Relaxed structures: Cd6HgS5Se2

One point defect at a time was put into Cd6HgS5Se2: S vacancy (site 2 of 5); S vacancy (site 5 of 5); Se vacancy (next to 1 Cd and 3 Hg). The perfect cell has 42 atoms. Its lattice was held, and the atoms relaxed.

Cd6HgS5Se2 (R3m), relaxed in HSE06:
{"group": "R3m", "cell": {"a": 4.217, "c": 72.306}, "sites": [["Cd", "3a", 0, 0, 0.1445], ["Cd", "3a", 0, 0, 0.284], ["Cd", "3a", 0, 0, 0.4314], ["Cd", "3a", 0, 0, 0.5708], ["Cd", "3a", 0, 0, 0.8577], ["Cd", "3a", 0, 0, 0.9971], ["Hg", "3a", 0, 0, 0.7146], ["S", "3a", 0, 0, 0.1798], ["S", "3a", 0, 0, 0.3192], ["S", "3a", 0, 0, 0.4667], ["S", "3a", 0, 0, 0.6061], ["S", "3a", 0, 0, 0.893], ["Se", "3a", 0, 0, 0.0339], ["Se", "3a", 0, 0, 0.7513]]}

A neutral S vacancy (site 2 of 5) in Cd6HgS5Se2 (R3m), 42-atom cell, relaxed in HSE06:
41
Lattice="0 -7.3048 0 6.3261 3.6524 0 -2.1087 1.2175 24.102" pbc="T T T"
Cd 2.122 -3.662 0.183
Cd 0.014 -0.014 0.2
Cd 4.235 -0.007 0.2
S 4.232 -2.445 1.042
S 2.123 1.208 1.042
S 0.024 -2.45 1.055
Cd 0.088 -2.487 3.621
Cd 4.277 -2.457 3.604
Cd 2.157 1.175 3.604
S 4.289 2.393 4.408
S 0.059 -4.922 4.49
S 2.182 -1.245 4.49
Cd 4.367 2.347 6.941
Cd 0.064 -4.988 7.068
Cd 2.242 -1.216 7.068
S 2.216 -3.715 7.747
S 0.089 -0.119 7.94
S 4.364 -0.019 7.94
Cd 2.591 -3.932 10.198
Cd -0.033 -0.426 10.545
Cd 4.568 0.24 10.545
S 4.339 -2.39 11.099
S 2.13 1.088 11.099
Cd -0.215 -2.312 13.095
Cd 4.075 -2.36 13.652
Cd 1.972 1.301 13.652
S -0.138 -4.688 14.3
S 1.881 -1.191 14.3
S 4.114 2.493 14.382
Cd -0.107 -4.749 16.865
Cd 1.949 -1.187 16.865
Cd 4.14 2.478 16.935
Se 2.016 -3.6 17.917
Se 4.078 0.031 17.896
Se -0.098 0.103 17.896
Hg 2.05 -3.62 20.583
Hg -0.045 0.041 20.559
Hg 4.158 0.016 20.559
Se -0.061 -2.401 21.609
Se 4.17 -2.412 21.627
Se 2.064 1.245 21.627

A neutral S vacancy (site 2 of 5) in Cd6HgS5Se2 (R3m), 42-atom cell, relaxed in PBEsol:
41
Lattice="0 -7.23 0 6.2614 3.615 0 -2.0871 1.205 23.8758" pbc="T T T"
Cd 2.095 -3.621 0.192
Cd 0.009 -0.012 0.215
Cd 4.188 -0.003 0.215
S 4.182 -2.417 1.046
S 2.096 1.2 1.046
S 0.019 -2.422 1.064
Cd 0.082 -2.459 3.609
Cd 4.223 -2.427 3.585
Cd 2.125 1.169 3.585
S 4.236 2.373 4.378
S 0.049 -4.869 4.468
S 2.153 -1.225 4.468
Cd 4.317 2.326 6.889
Cd 0.055 -4.942 7.022
Cd 2.219 -1.193 7.022
S 2.186 -3.673 7.672
S 0.083 -0.121 7.891
S 4.32 -0.014 7.891
Cd 2.58 -3.901 10.102
Cd -0.04 -0.46 10.468
Cd 4.552 0.263 10.468
S 4.315 -2.357 10.984
S 2.111 1.055 10.984
Cd -0.216 -2.287 12.913
Cd 4.03 -2.335 13.511
Cd 1.949 1.291 13.511
S -0.138 -4.622 14.134
S 1.845 -1.186 14.134
S 4.082 2.462 14.223
Cd -0.099 -4.691 16.672
Cd 1.925 -1.186 16.672
Cd 4.11 2.446 16.751
Se 2.006 -3.569 17.737
Se 4.033 0.021 17.71
Se -0.09 0.11 17.71
Hg -0.037 0.041 20.35
Hg 4.119 0.009 20.35
Hg 2.034 -3.585 20.383
Se -0.06 -2.377 21.416
Se 4.134 -2.391 21.439
Se 2.049 1.229 21.439

A neutral S vacancy (site 2 of 5) in Cd6HgS5Se2 (R3m), 42-atom cell, relaxed in r2SCAN:
41
Lattice="0 -7.2939 0 6.3167 3.6469 0 -2.1056 1.2156 24.0932" pbc="T T T"
Cd 2.117 -3.655 0.189
Cd 0.012 -0.014 0.211
Cd 4.228 -0.006 0.211
S 0.023 -2.446 1.071
S 4.222 -2.44 1.054
S 2.118 1.209 1.054
Cd 0.086 -2.482 3.637
Cd 4.264 -2.45 3.613
Cd 2.147 1.177 3.613
S 4.277 2.392 4.415
S 0.052 -4.913 4.506
S 2.175 -1.238 4.506
Cd 4.356 2.346 6.946
Cd 0.057 -4.986 7.083
Cd 2.239 -1.205 7.083
S 2.206 -3.706 7.747
S 0.084 -0.122 7.958
S 4.358 -0.013 7.958
Cd 2.594 -3.93 10.197
Cd -0.034 -0.46 10.56
Cd 4.592 0.257 10.56
S 4.346 -2.383 11.087
S 2.13 1.073 11.087
Cd -0.214 -2.309 13.032
Cd 4.067 -2.356 13.64
Cd 1.967 1.3 13.64
S -0.139 -4.665 14.271
S 1.864 -1.196 14.271
S 4.118 2.484 14.358
Cd -0.104 -4.732 16.834
Cd 1.939 -1.192 16.834
Cd 4.138 2.472 16.909
Se 2.016 -3.597 17.899
Se 4.066 0.026 17.87
Se -0.097 0.111 17.87
Hg -0.039 0.042 20.533
Hg 4.154 0.01 20.533
Hg 2.05 -3.616 20.57
Se -0.062 -2.397 21.61
Se 4.169 -2.411 21.633
Se 2.066 1.24 21.633

A neutral S vacancy (site 5 of 5) in Cd6HgS5Se2 (R3m), 42-atom cell, relaxed in HSE06:
41
Lattice="0 -7.3048 0 6.3261 3.6524 0 -2.1087 1.2175 24.102" pbc="T T T"
Cd 2.635 -3.956 0.043
Cd -0.028 -0.45 0.51
Cd 4.593 0.249 0.51
S 4.347 -2.395 1.011
S 2.139 1.085 1.011
Cd -0.206 -2.316 3.064
Cd 4.072 -2.362 3.56
Cd 1.973 1.307 3.56
S -0.139 -4.698 4.23
S 1.89 -1.183 4.23
S 4.11 2.497 4.308
Cd -0.108 -4.764 6.801
Cd 1.963 -1.177 6.801
Cd 4.135 2.482 6.861
S 2.013 -3.597 7.677
S 4.089 0.04 7.668
S -0.099 0.091 7.668
Cd 2.049 -3.618 10.239
Cd -0.054 0.043 10.233
Cd 4.153 0.025 10.233
S -0.06 -2.4 11.074
S 4.162 -2.407 11.09
S 2.056 1.252 11.09
Cd -0.006 -2.431 13.638
Cd 4.209 -2.436 13.654
Cd 2.106 1.225 13.654
S -0.008 -4.867 14.496
S 2.103 -1.212 14.496
S 4.223 2.432 14.508
Cd 0.01 -4.915 17.054
Cd 2.153 -1.204 17.054
Cd 4.306 2.384 17.071
Se 2.163 -3.684 17.979
Se 0.057 -0.017 18.119
Se 4.26 -0.041 18.119
Hg 2.288 -3.756 20.585
Hg 4.245 -0.129 20.819
Hg 0.125 0.04 20.819
Se 0.121 -2.505 21.603
Se 4.278 -2.559 21.872
Se 2.247 1.227 21.872

A neutral S vacancy (site 5 of 5) in Cd6HgS5Se2 (R3m), 42-atom cell, relaxed in PBEsol:
41
Lattice="0 -7.23 0 6.2614 3.615 0 -2.0871 1.205 23.8758" pbc="T T T"
Cd 2.636 -3.932 0.048
Cd -0.034 -0.491 0.55
Cd 4.582 0.275 0.55
S 4.326 -2.36 1.001
S 2.12 1.048 1.001
Cd -0.207 -2.29 3.002
Cd 4.023 -2.335 3.523
Cd 1.946 1.299 3.523
S -0.143 -4.634 4.177
S 1.854 -1.174 4.177
S 4.072 2.469 4.258
Cd -0.106 -4.711 6.725
Cd 1.94 -1.168 6.725
Cd 4.097 2.455 6.788
S 1.995 -3.562 7.596
S 4.042 0.037 7.586
S -0.098 0.096 7.586
Cd 2.029 -3.581 10.134
Cd -0.052 0.044 10.127
Cd 4.11 0.024 10.127
S -0.06 -2.375 10.959
S 4.118 -2.383 10.98
S 2.035 1.24 10.98
Cd -0.009 -2.405 13.499
Cd 4.163 -2.411 13.52
Cd 2.083 1.216 13.52
S -0.012 -4.815 14.352
S 2.077 -1.197 14.352
S 4.179 2.407 14.369
Cd -0.002 -4.864 16.885
Cd 2.124 -1.181 16.885
Cd 4.268 2.356 16.908
Se 2.137 -3.644 17.797
Se 0.053 -0.011 17.967
Se 4.21 -0.04 17.967
Hg 2.269 -3.72 20.381
Hg 4.191 -0.138 20.648
Hg 0.127 0.055 20.648
Se 0.122 -2.48 21.403
Se 4.224 -2.545 21.714
Se 2.229 1.229 21.714

A neutral S vacancy (site 5 of 5) in Cd6HgS5Se2 (R3m), 42-atom cell, relaxed in r2SCAN:
41
Lattice="0 -7.2939 0 6.3167 3.6469 0 -2.1056 1.2156 24.0932" pbc="T T T"
Cd 2.65 -3.961 0.038
Cd -0.026 -0.485 0.548
Cd 4.618 0.265 0.548
S 4.353 -2.388 1.012
S 2.139 1.071 1.012
Cd -0.205 -2.313 3.021
Cd 4.061 -2.357 3.561
Cd 1.966 1.309 3.561
S -0.142 -4.677 4.22
S 1.873 -1.185 4.22
S 4.111 2.489 4.3
Cd -0.108 -4.752 6.789
Cd 1.956 -1.178 6.789
Cd 4.133 2.476 6.851
S 2.012 -3.593 7.668
S 4.078 0.037 7.659
S -0.099 0.097 7.659
Cd 2.047 -3.613 10.227
Cd -0.053 0.044 10.222
Cd 4.146 0.024 10.222
S -0.061 -2.396 11.062
S 4.154 -2.403 11.083
S 2.053 1.251 11.083
Cd -0.008 -2.427 13.624
Cd 4.2 -2.433 13.645
Cd 2.101 1.226 13.645
S -0.012 -4.858 14.487
S 2.096 -1.207 14.487
S 4.217 2.428 14.501
Cd -0.007 -4.91 17.044
Cd 2.143 -1.186 17.044
Cd 4.308 2.375 17.063
Se 2.155 -3.676 17.946
Se 0.051 -0.011 18.128
Se 4.247 -0.039 18.128
Hg 2.299 -3.759 20.544
Hg 4.227 -0.14 20.84
Hg 0.129 0.056 20.84
Se 0.127 -2.505 21.594
Se 4.258 -2.568 21.904
Se 2.248 1.243 21.904

A neutral Se vacancy (next to 1 Cd and 3 Hg) in Cd6HgS5Se2 (R3m), 42-atom cell, relaxed in HSE06:
41
Lattice="0 -7.3048 0 6.3261 3.6524 0 -2.1087 1.2175 24.102" pbc="T T T"
Cd 6.208 -3.591 0.007
Cd 4.104 0.071 0.007
Cd 1.977 -3.577 0.452
S 2.002 -6.035 0.936
S 4.118 -2.369 0.936
S 6.182 1.3 0.95
Cd -0.105 -2.375 3.532
Cd 4.153 -2.38 3.516
Cd 2.028 1.245 3.516
S -0.072 -4.819 4.328
S 2.028 -1.182 4.328
S 4.123 2.489 4.336
Cd -0.05 -4.842 6.909
Cd 2.059 -1.189 6.909
Cd 4.165 2.465 6.914
S 2.059 -3.624 7.718
S -0.048 0.027 7.717
S 4.17 0.028 7.717
Cd 2.096 -3.646 10.297
Cd -0.015 0.005 10.297
Cd 4.205 0.01 10.297
S -0.008 -2.431 11.108
S 4.205 -2.426 11.102
S 2.094 1.223 11.102
Cd 0.04 -2.459 13.69
Cd 4.24 -2.435 13.682
Cd 2.12 1.197 13.682
S 4.245 2.418 14.445
S 0.022 -4.891 14.514
S 2.138 -1.227 14.514
Cd 4.344 2.361 16.994
Cd -0.015 -4.949 17.102
Cd 2.169 -1.166 17.102
Se 2.172 -3.69 17.915
Se 0.037 -0.062 18.122
Se 4.289 -0.002 18.122
Hg 2.535 3.406 20.487
Hg -1.523 -3.167 20.882
Hg -0.128 -0.751 20.882
Se 4.344 -2.291 21.518
Se 2.047 1.035 21.518

A neutral Se vacancy (next to 1 Cd and 3 Hg) in Cd6HgS5Se2 (R3m), 42-atom cell, relaxed in PBEsol:
41
Lattice="0 -7.23 0 6.2614 3.615 0 -2.0871 1.205 23.8758" pbc="T T T"
Cd 6.083 -3.52 0.079
Cd 4.002 0.106 0.079
S 1.923 -5.861 0.83
S 3.95 -2.351 0.83
S 6.109 1.292 0.879
Cd -0.093 -2.357 3.428
Cd 4.032 -2.363 3.388
Cd 1.975 1.304 3.388
S -0.132 -4.772 4.237
S 1.979 -1.116 4.237
S 4.073 2.468 4.247
Cd -0.07 -4.79 6.794
Cd 2.026 -1.161 6.794
Cd 4.111 2.446 6.8
S 2.022 -3.578 7.622
S -0.062 0.033 7.641
S 4.115 0.036 7.641
Cd 2.074 -3.608 10.177
Cd -0.015 0.003 10.197
Cd 4.163 0.01 10.197
S -0.002 -2.409 11.036
S 4.16 -2.403 11.026
S 2.074 1.213 11.026
Cd 0.068 -2.45 13.594
Cd 4.208 -2.421 13.581
Cd 2.113 1.181 13.581
S 4.229 2.378 14.367
S 0.032 -4.86 14.452
S 2.137 -1.213 14.452
Cd 4.37 2.296 16.887
Cd -0.014 -4.941 17.017
Cd 2.185 -1.133 17.017
Se 2.186 -3.673 17.727
Se 0.067 -0.1 18.112
Se 4.293 -0.009 18.112
Hg 2.573 3.334 20.266
Hg -1.451 -3.202 20.882
Hg -0.04 -0.759 20.882
Se 4.364 -2.318 21.362
Se 2.102 0.994 21.362
Cd -0.223 -2.282 23.717

A neutral Se vacancy (next to 1 Cd and 3 Hg) in Cd6HgS5Se2 (R3m), 42-atom cell, relaxed in r2SCAN:
41
Lattice="0 -7.2939 0 6.3167 3.6469 0 -2.1056 1.2156 24.0932" pbc="T T T"
Cd 6.147 -3.557 0.035
Cd 4.048 0.101 0.035
Cd 1.907 -3.533 0.095
S 1.952 -5.958 0.876
S 4.029 -2.359 0.876
S 6.149 1.312 0.912
Cd -0.107 -2.37 3.49
Cd 4.089 -2.377 3.458
Cd 1.997 1.293 3.458
S -0.118 -4.809 4.295
S 2 -1.142 4.295
S 4.104 2.493 4.305
Cd -0.065 -4.832 6.876
Cd 2.046 -1.175 6.876
Cd 4.149 2.467 6.883
S 2.043 -3.611 7.7
S -0.06 0.032 7.711
S 4.153 0.035 7.711
Cd 2.095 -3.641 10.278
Cd -0.013 0.003 10.292
Cd 4.202 0.009 10.292
S -0.002 -2.431 11.123
S 4.199 -2.425 11.114
S 2.093 1.222 11.114
Cd 0.062 -2.468 13.705
Cd 4.243 -2.44 13.693
Cd 2.129 1.192 13.693
S 4.259 2.403 14.473
S 0.03 -4.898 14.553
S 2.15 -1.225 14.553
Cd 4.389 2.328 17.02
Cd -0.022 -4.975 17.143
Cd 2.191 -1.142 17.143
Se 2.19 -3.696 17.88
Se 0.056 -0.087 18.217
Se 4.314 -0.006 18.217
Hg 2.573 3.376 20.438
Hg -1.436 -3.217 21.022
Hg -0.038 -0.796 21.022
Se 4.384 -2.329 21.533
Se 2.103 1.013 21.533
